Relaxed structures: Ba2NiAuAs2

In Ba2NiAuAs2, every Au atom was replaced by Cu, Zn or Ag. Each began in the structure of Ba2NiAuAs2, and the atoms and the lattice relaxed within its symmetry.

Ba2NiAuAs2 (P-6m2), relaxed in r2SCAN+rVV10:
{"group": "P-6m2", "cell": {"a": 4.343, "c": 9.379}, "sites": [["As", "1b", 0, 0, 0.5], ["As", "1c", "1/3", "2/3", 0], ["Au", "1d", "1/3", "2/3", 0.5], ["Ba", "2i", "2/3", "1/3", 0.2389], ["Ni", "1a", 0, 0, 0]]}

Ba2NiCuAs2 (P-6m2), relaxed in r2SCAN+rVV10:
{"group": "P-6m2", "cell": {"a": 4.204, "c": 9.461}, "sites": [["As", "1b", 0, 0, 0.5], ["As", "1c", "1/3", "2/3", 0], ["Ba", "2i", "2/3", "1/3", 0.2455], ["Cu", "1d", "1/3", "2/3", 0.5], ["Ni", "1a", 0, 0, 0]]}

Ba2NiZnAs2 (P-6m2), relaxed in PBEsol:
{"group": "P-6m2", "cell": {"a": 4.203, "c": 9.611}, "sites": [["As", "1b", 0, 0, 0.5], ["As", "1c", "1/3", "2/3", 0], ["Ba", "2i", "2/3", "1/3", 0.2264], ["Ni", "1a", 0, 0, 0], ["Zn", "1d", "1/3", "2/3", 0.5]]}

Ba2NiZnAs2 (P-6m2), relaxed in r2SCAN+rVV10:
{"group": "P-6m2", "cell": {"a": 4.22, "c": 9.727}, "sites": [["As", "1b", 0, 0, 0.5], ["As", "1c", "1/3", "2/3", 0], ["Ba", "2i", "2/3", "1/3", 0.2269], ["Ni", "1a", 0, 0, 0], ["Zn", "1d", "1/3", "2/3", 0.5]]}

Ba2NiAgAs2 (P-6m2), relaxed in PBEsol:
{"group": "P-6m2", "cell": {"a": 4.326, "c": 9.288}, "sites": [["Ag", "1d", "1/3", "2/3", 0.5], ["As", "1b", 0, 0, 0.5], ["As", "1c", "1/3", "2/3", 0], ["Ba", "2i", "2/3", "1/3", 0.2385], ["Ni", "1a", 0, 0, 0]]}

Ba2NiAgAs2 (P-6m2), relaxed in r2SCAN+rVV10:
{"group": "P-6m2", "cell": {"a": 4.366, "c": 9.325}, "sites": [["Ag", "1d", "1/3", "2/3", 0.5], ["As", "1b", 0, 0, 0.5], ["As", "1c", "1/3", "2/3", 0], ["Ba", "2i", "2/3", "1/3", 0.2406], ["Ni", "1a", 0, 0, 0]]}

Ba2NiCuAs2 (P-6m2), held on the lattice of Ba2NiAuAs2, spin-polarized, relaxed in r2SCAN:
{"group": "P-6m2", "cell": {"a": 4.362, "c": 9.457}, "sites": [["As", "1b", 0, 0, 0.5], ["As", "1c", "1/3", "2/3", 0], ["Ba", "2i", "2/3", "1/3", 0.2454], ["Cu", "1d", "1/3", "2/3", 0.5], ["Ni", "1a", 0, 0, 0]]}

Ba2NiCuAs2 (P-6m2), held on the lattice of Ba2NiAuAs2, spin-polarized, relaxed in PBEsol:
{"group": "P-6m2", "cell": {"a": 4.311, "c": 9.339}, "sites": [["As", "1b", 0, 0, 0.5], ["As", "1c", "1/3", "2/3", 0], ["Ba", "2i", "2/3", "1/3", 0.2447], ["Cu", "1d", "1/3", "2/3", 0.5], ["Ni", "1a", 0, 0, 0]]}

Ba2NiCuAs2 (P-6m2), held on the lattice of Ba2NiAuAs2, spin-polarized, relaxed in r2SCAN+rVV10:
{"group": "P-6m2", "cell": {"a": 4.343, "c": 9.38}, "sites": [["As", "1b", 0, 0, 0.5], ["As", "1c", "1/3", "2/3", 0], ["Ba", "2i", "2/3", "1/3", 0.2456], ["Cu", "1d", "1/3", "2/3", 0.5], ["Ni", "1a", 0, 0, 0]]}
